Relaxed structures: SrCaSn

The amount of Y in SrCaSn was varied, by putting it in place of one Sr atom in cells of 24 and 12 atoms. In each cell the atoms and the lattice relaxed.

Y substituting for Sr in SrCaSn (Pnma), 12.5% Y, relaxed in PBEsol (VASP):
24
Lattice="-8.1142 5.1067 -0.0341 8.1142 5.1067 0.0341 -0.0389 -5.1067 -9.5674" pbc="T T T"
Ca -1.219 -1.277 -8.916
Ca -1.319 3.83 -8.891
Sn 1.985 -1.277 -8.483
Sn 1.873 3.83 -8.548
Sr -3.914 1.224 -7.812
Sr 4.201 1.33 -7.778
Sr 0.146 1.268 -6.558
Sr 0.146 6.392 -6.558
Sn -2.155 -1.277 -5.851
Sn -2.036 3.83 -5.681
Ca 2.738 3.83 -5.482
Ca -5.321 3.83 -5.443
Ca -2.84 1.244 -4.111
Ca 5.274 1.31 -4.077
Sn 2.007 1.352 -3.728
Sn 2.007 6.308 -3.728
Sr -0.192 -1.277 -2.986
Y -0.2 3.83 -3.048
Sr -4.211 3.83 -1.799
Sr 3.857 3.83 -1.795
Sn -1.903 1.327 -1.097
Sn -1.903 6.333 -1.097
Ca 1.256 1.305 -0.672
Ca 1.256 6.355 -0.672

Y substituting for Sr in SrCaSn (Pnma), 25% Y, relaxed in PBEsol (VASP):
12
Lattice="0 -5.0553 0 -7.9996 0 -0.0742 -0.085 0 -9.6092" pbc="T T T"
Ca -1.275 -1.264 -8.994
Sn -6.095 -1.264 -8.579
Sr -3.866 -3.791 -7.85
Sr -7.872 -3.791 -6.646
Sn -2.052 -1.264 -5.77
Ca -5.334 -1.264 -5.498
Ca -2.844 -3.791 -4.15
Sn -6.142 -3.791 -3.782
Y -0.245 -1.264 -3.059
Sr -4.197 -1.264 -1.86
Sn -1.844 -3.791 -1.19
Ca -6.74 -3.791 -0.723
